Relaxed structures: MnFe3Co3

The amount of Pt in MnFe3Co3 was varied, by putting it in place of one Fe atom (site 1 of 3) in cells of 28 and 14 atoms. In each cell the atoms and the lattice relaxed.

Pt substituting for Fe (site 1 of 3) in MnFe3Co3 (Fmm2), 8.33% Pt, spin-polarized, relaxed in PBEsol:
28
Lattice="2.7884 3.9925 0 2.7884 -3.9925 0 0 1.9963 -13.8544" pbc="T T T"
Fe 1.394 0 -13.852
Pt 0 1.997 -13.852
Fe 1.394 3.993 -13.852
Co 2.788 -0.084 -11.875
Co 2.788 4.078 -11.875
Co 1.51 1.997 -11.787
Co 4.067 1.997 -11.787
Fe 2.788 -1.996 -9.883
Fe 1.395 0 -9.882
Fe 4.182 0 -9.882
Fe 2.788 1.997 -9.829
Mn 2.788 0.01 -7.919
Mn 1.375 1.996 -7.902
Mn 4.201 1.996 -7.902
Mn 2.788 3.981 -7.924
Co 1.382 -0.001 -5.955
Co 4.194 -0.001 -5.955
Co 2.788 -1.992 -5.93
Co 2.788 1.99 -5.939
Fe 2.788 -0.001 -4.018
Fe 1.396 1.996 -3.97
Fe 4.181 1.996 -3.97
Fe 2.788 3.993 -3.973
Co 1.496 0 -2.072
Co 4.081 0 -2.072
Co 2.788 -2.071 -1.979
Co 2.788 2.071 -1.979
Fe 2.788 0 -0.003

Pt substituting for Fe (site 1 of 3) in MnFe3Co3 (Fmm2), 16.7% Pt, spin-polarized, relaxed in PBEsol:
14
Lattice="-2.743 0 0 0 4.061 -0.0769 0 2.2961 -14.1079" pbc="T T T"
Fe -1.385 4.564 -13.923
Co -1.385 2.033 -12.001
Co -0.014 4.049 -11.995
Fe -1.385 4.101 -10.054
Fe -0.014 2.066 -10.029
Mn -1.385 2.114 -8.056
Mn -0.014 4.146 -8.105
Co -0.014 2.158 -6.065
Co -1.385 4.187 -6.144
Fe -0.014 4.226 -4.203
Fe -1.385 2.198 -4.061
Co -1.385 4.267 -2.332
Co -0.014 2.232 -2.001
Pt -0.014 0.231 -0.112
